Relaxed structures: Hg3Zn3SeTe5

In Hg3Zn3SeTe5, one Hg atom in 6 (site 2 of 3) was replaced by Li, Cd or Sb. All runs used one cell of 24 atoms, in which the atoms and the lattice relaxed.

Hg3Zn3SeTe5 (Pm), relaxed in HSE06:
{"group": "Pm", "cell": {"a": 6.286, "b": 4.442, "c": 13.313, "beta": 90.05}, "sites": [["Hg", "1a", 0.9911, 0, 0.6737], ["Hg", "1b", 0.4971, 0.5, 0.4961], ["Hg", "1b", 0.5204, 0.5, 0.1625], ["Se", "1a", 0.7718, 0, 0.1639], ["Te", "1a", 0.7335, 0, 0.8482], ["Te", "1a", 0.7696, 0, 0.488], ["Te", "1b", 0.2328, 0.5, 0.325], ["Te", "1b", 0.2332, 0.5, 0.9983], ["Te", "1b", 0.2655, 0.5, 0.6759], ["Zn", "1a", 0.9928, 0, 0.0089], ["Zn", "1a", 0.9964, 0, 0.3175], ["Zn", "1b", 0.4958, 0.5, 0.8419]]}

Li substituting for Hg (site 2 of 3) in Hg3Zn3SeTe5 (Pm), 1 in 6, relaxed in r2SCAN:
24
Lattice="6.2202 4.3969 0.0049 -6.2202 4.3969 -0.0049 0.0102 -4.3969 13.2341" pbc="T T T"
Zn -0.056 0.002 0.112
Zn -0.056 4.395 0.112
Hg -2.98 2.198 2.188
Hg 3.18 2.198 2.236
Se -1.401 4.407 2.176
Se 4.819 4.387 2.181
Zn -0.014 0.042 4.219
Zn -0.014 4.355 4.219
Te -4.778 2.198 4.347
Te 1.462 2.198 4.42
Te -1.481 -0.123 6.426
Te -1.481 4.52 6.426
Hg -3.002 2.198 6.582
Li 3.049 2.198 6.567
Hg -0.053 0.063 8.827
Hg -0.053 4.334 8.827
Te -4.546 2.198 8.941
Te 1.743 2.198 8.888
Zn -3.121 2.198 11.136
Zn 3.053 2.198 11.129
Te -1.642 -0.007 11.206
Te 4.579 0.007 11.211
Te 1.461 -2.198 13.211
Te 1.455 2.198 13.221

Li substituting for Hg (site 2 of 3) in Hg3Zn3SeTe5 (Pm), 1 in 6, relaxed in PBEsol:
24
Lattice="6.1613 4.3595 0.006 -6.1613 4.3595 -0.006 0.0126 -4.3595 13.1222" pbc="T T T"
Zn -0.056 0.003 0.11
Zn -0.056 4.356 0.11
Hg -2.953 2.18 2.168
Hg 3.155 2.18 2.213
Se 4.763 4.35 2.166
Se -1.398 4.369 2.16
Zn -0.015 0.041 4.189
Zn -0.015 4.318 4.189
Te -4.733 2.18 4.315
Te 1.453 2.18 4.387
Te -1.47 -0.134 6.378
Te -1.47 4.493 6.378
Hg -2.968 2.18 6.518
Li 3.013 2.18 6.511
Hg -0.045 0.054 8.755
Te 1.728 2.18 8.805
Hg -0.045 4.305 8.755
Te -4.496 2.18 8.858
Zn -3.086 2.18 11.04
Zn 3.027 2.18 11.033
Te -1.62 -0.009 11.104
Te 4.541 0.009 11.11
Te 1.452 -2.18 13.102
Te 1.444 2.18 13.11

Li substituting for Hg (site 2 of 3) in Hg3Zn3SeTe5 (Pm), 1 in 6, relaxed in r2SCAN+D3(BJ)-ATM:
24
Lattice="6.1891 4.3739 0.0055 -6.1891 4.3739 -0.0055 0.0115 -4.3739 13.1694" pbc="T T T"
Zn -0.053 0.002 0.11
Zn -0.053 4.371 0.11
Hg -2.962 2.187 2.175
Hg 3.165 2.187 2.231
Se -1.394 4.384 2.166
Se 4.795 4.363 2.171
Zn -0.013 0.041 4.199
Zn -0.013 4.333 4.199
Te -4.754 2.187 4.326
Te 1.456 2.187 4.409
Te -1.48 -0.131 6.392
Te -1.48 4.504 6.392
Li 3.03 2.187 6.535
Hg -2.988 2.187 6.552
Hg -0.057 0.064 8.78
Te 1.74 2.187 8.836
Hg -0.057 4.31 8.78
Te -4.523 2.187 8.9
Zn -3.101 2.187 11.084
Zn 3.041 2.187 11.072
Te -1.63 -0.008 11.151
Te 4.559 0.008 11.156
Te 1.457 -2.187 13.151
Te 1.45 2.187 13.154

Li substituting for Hg (site 2 of 3) in Hg3Zn3SeTe5 (Pm), 1 in 6, relaxed in HSE06:
24
Lattice="6.2687 4.3765 0.0044 -6.2687 4.3765 -0.0044 0.0092 -4.3765 13.279" pbc="T T T"
Zn -0.059 0.002 0.12
Zn -0.059 4.374 0.12
Hg -3.005 2.188 2.193
Hg 3.199 2.188 2.242
Se -1.428 4.387 2.187
Se 4.841 4.366 2.191
Zn -0.018 0.041 4.237
Zn -0.018 4.335 4.237
Te -4.796 2.188 4.357
Te 1.49 2.188 4.429
Te -1.488 -0.123 6.467
Te -1.488 4.5 6.467
Hg -3.045 2.188 6.592
Li 3.05 2.188 6.591
Hg -0.058 0.054 8.859
Te 1.742 2.188 8.911
Hg -0.058 4.323 8.859
Te -4.577 2.188 8.956
Te -1.639 -0.01 11.23
Te 4.63 0.01 11.234
Zn -3.144 2.188 11.172
Zn 3.071 2.188 11.162
Te 1.487 -2.188 13.261
Te 1.481 2.188 13.274

Cd substituting for Hg (site 2 of 3) in Hg3Zn3SeTe5 (Pm), 1 in 6, relaxed in r2SCAN:
24
Lattice="6.2743 4.4282 -0.0051 -6.2743 4.4282 0.0051 -0.0109 -4.4282 13.2842" pbc="T T T"
Zn -0.044 0 0.118
Zn -0.044 4.428 0.118
Hg 3.268 2.214 2.149
Hg -3.006 2.214 2.155
Se -1.414 4.428 2.175
Se 4.861 4.428 2.169
Zn -0.02 0.002 4.209
Zn -0.02 4.426 4.209
Te -4.828 2.214 4.312
Te 1.448 2.214 4.311
Te -1.439 -0.006 6.466
Te -1.439 4.435 6.466
Hg -3.162 2.214 6.591
Cd 3.114 2.214 6.578
Hg -0.075 0.002 8.965
Te -4.605 2.214 8.998
Te 1.676 2.214 8.984
Hg -0.075 4.426 8.965
Zn -3.176 2.214 11.199
Zn 3.093 2.214 11.191
Te -1.697 -0.001 11.29
Te 4.578 0.001 11.285
Te 1.439 -2.214 13.253
Te 1.438 2.214 13.252

Cd substituting for Hg (site 2 of 3) in Hg3Zn3SeTe5 (Pm), 1 in 6, relaxed in PBEsol:
24
Lattice="6.225 4.3905 -0.0041 -6.225 4.3905 0.0041 -0.0086 -4.3905 13.1681" pbc="T T T"
Zn -0.041 0 0.115
Zn -0.041 4.39 0.115
Hg -2.976 2.195 2.135
Hg 3.249 2.195 2.132
Se -1.412 4.391 2.156
Se 4.813 4.39 2.152
Zn -0.021 0.001 4.176
Zn -0.021 4.389 4.176
Te -4.789 2.195 4.274
Te 1.437 2.195 4.274
Te -1.43 -0.008 6.416
Te -1.43 4.399 6.416
Hg -3.138 2.195 6.53
Cd 3.085 2.195 6.521
Hg -0.07 0 8.882
Te -4.568 2.195 8.916
Te 1.66 2.195 8.905
Hg -0.07 4.39 8.882
Zn -3.146 2.195 11.102
Zn 3.074 2.195 11.095
Te -1.678 -0.001 11.186
Te 4.547 0.001 11.181
Te 1.431 -2.195 13.141
Te 1.43 2.195 13.14

Cd substituting for Hg (site 2 of 3) in Hg3Zn3SeTe5 (Pm), 1 in 6, relaxed in r2SCAN+D3(BJ)-ATM:
24
Lattice="6.2454 4.4058 -0.0056 -6.2454 4.4058 0.0056 -0.0118 -4.4058 13.2237" pbc="T T T"
Zn -0.041 0 0.117
Zn -0.041 4.406 0.117
Hg -2.987 2.203 2.143
Hg 3.258 2.203 2.137
Se -1.407 4.406 2.165
Se 4.838 4.406 2.159
Zn -0.019 0.002 4.191
Zn -0.019 4.404 4.191
Te -4.805 2.203 4.29
Te 1.443 2.203 4.289
Te -1.432 -0.006 6.435
Te -1.432 4.412 6.435
Cd 3.097 2.203 6.548
Hg -3.154 2.203 6.563
Hg -0.083 0.002 8.924
Te 1.667 2.203 8.944
Hg -0.083 4.403 8.924
Te -4.586 2.203 8.959
Zn -3.161 2.203 11.149
Zn 3.079 2.203 11.14
Te -1.69 -0.001 11.242
Te 4.555 0.001 11.236
Te 1.431 -2.203 13.193
Te 1.431 2.203 13.192

Cd substituting for Hg (site 2 of 3) in Hg3Zn3SeTe5 (Pm), 1 in 6, relaxed in HSE06:
24
Lattice="6.2855 4.4407 -0.0033 -6.2855 4.4407 0.0033 -0.007 -4.4407 13.3171" pbc="T T T"
Zn -0.045 0 0.119
Zn -0.045 4.441 0.119
Hg -3.015 2.22 2.169
Hg 3.27 2.22 2.161
Se -1.436 4.441 2.183
Se 4.85 4.44 2.18
Zn -0.025 0.001 4.228
Zn -0.025 4.439 4.228
Te -4.824 2.22 4.331
Te 1.46 2.22 4.325
Te -1.452 -0.005 6.499
Te -1.452 4.445 6.499
Hg -3.161 2.22 6.608
Cd 3.119 2.22 6.6
Hg -0.061 0 8.974
Te -4.62 2.22 9.003
Te 1.666 2.22 9.001
Hg -0.061 4.441 8.974
Zn -3.174 2.22 11.213
Zn 3.106 2.22 11.212
Te -1.681 -0.001 11.296
Te 4.605 0.001 11.293
Te 1.46 -2.22 13.293
Te 1.459 2.22 13.297

Sb substituting for Hg (site 2 of 3) in Hg3Zn3SeTe5 (Pm), 1 in 6, relaxed in r2SCAN:
24
Lattice="6.3152 4.4165 -0.0207 -6.3152 4.4165 0.0207 -0.0431 -4.4165 13.611" pbc="T T T"
Te 1.43 6.625 0.037
Zn -0.076 4.419 0.138
Zn 6.239 4.414 0.118
Hg 3.288 2.208 1.993
Hg -3.009 2.208 2.22
Se -1.434 4.426 2.204
Se 4.881 4.407 2.184
Zn -0.02 -0.025 4.208
Te 1.412 2.208 4.183
Zn -0.02 4.441 4.208
Te -4.833 2.208 4.407
Te -1.31 0.031 6.621
Te -1.31 4.386 6.621
Hg -3.202 2.208 6.715
Sb 3.161 2.208 6.754
Te -4.602 2.208 9.178
Hg -0.112 -0.055 9.367
Te 1.624 2.208 9.377
Hg -0.112 4.471 9.367
Zn -3.274 2.208 11.455
Te -1.791 -0.002 11.643
Te 4.524 0.002 11.622
Zn 3.029 2.208 11.599
Te 1.358 -2.208 13.482

Sb substituting for Hg (site 2 of 3) in Hg3Zn3SeTe5 (Pm), 1 in 6, relaxed in PBEsol:
24
Lattice="6.2721 4.3888 -0.0115 -6.2721 4.3888 0.0115 -0.0235 -4.3888 13.4269" pbc="T T T"
Te 1.426 6.583 0.032
Zn -0.065 4.39 0.129
Zn 6.207 4.387 0.117
Hg 3.281 2.194 2
Hg -2.984 2.194 2.179
Se -1.433 4.395 2.174
Se 4.839 4.383 2.162
Te 1.397 2.194 4.15
Zn -0.021 -0.03 4.162
Zn -0.021 4.419 4.162
Te -4.799 2.194 4.347
Te -1.303 0.056 6.542
Te -1.303 4.333 6.542
Hg -3.188 2.194 6.632
Sb 3.126 2.194 6.671
Te -4.565 2.194 9.066
Hg -0.098 -0.056 9.191
Hg -0.098 4.445 9.191
Te 1.614 2.194 9.25
Zn -3.217 2.194 11.31
Zn 3.055 2.194 11.438
Te -1.743 -0.001 11.463
Te 4.529 0.001 11.452
Te 1.38 -2.194 13.322

Sb substituting for Hg (site 2 of 3) in Hg3Zn3SeTe5 (Pm), 1 in 6, relaxed in r2SCAN+D3(BJ)-ATM:
24
Lattice="6.2837 4.3938 -0.0201 -6.2837 4.3938 0.0201 -0.0418 -4.3938 13.5484" pbc="T T T"
Te 1.423 6.591 0.04
Zn -0.075 4.397 0.14
Zn 6.208 4.391 0.12
Hg 3.271 2.197 1.975
Hg -2.99 2.197 2.208
Se -1.428 4.405 2.197
Se 4.856 4.383 2.177
Zn -0.018 -0.025 4.192
Te 1.407 2.197 4.157
Zn -0.018 4.419 4.192
Te -4.804 2.197 4.387
Te -1.296 0.033 6.592
Te -1.296 4.36 6.592
Hg -3.185 2.197 6.686
Sb 3.141 2.197 6.726
Te -4.577 2.197 9.133
Hg -0.12 -0.055 9.32
Te 1.615 2.197 9.335
Hg -0.12 4.449 9.32
Zn -3.256 2.197 11.399
Zn 3.016 2.197 11.546
Te -1.781 -0.001 11.592
Te 4.503 0.001 11.572
Te 1.35 -2.197 13.415
